Relaxed structures: Ru

In pure Ru, a fraction x of the Ru atoms was replaced by Pd. Every composition used one cell of 4 atoms, and the atoms and the lattice relaxed.

PdRu (C2/m), relaxed in PBEsol (VASP):
{"group": "C2/m", "cell": {"a": 9.841, "b": 2.71, "c": 4.712, "beta": 117.6}, "sites": [["Pd", "4i", 0.121, 0, 0.447], ["Ru", "4i", 0.1313, 0.5, 0.96]]}

Pd (Cmcm), relaxed in PBEsol (VASP):
{"group": "Cmcm", "cell": {"a": 2.714, "b": 4.716, "c": 4.563}, "sites": [["Pd", "4c", 0, 0.334, 0.75]]}
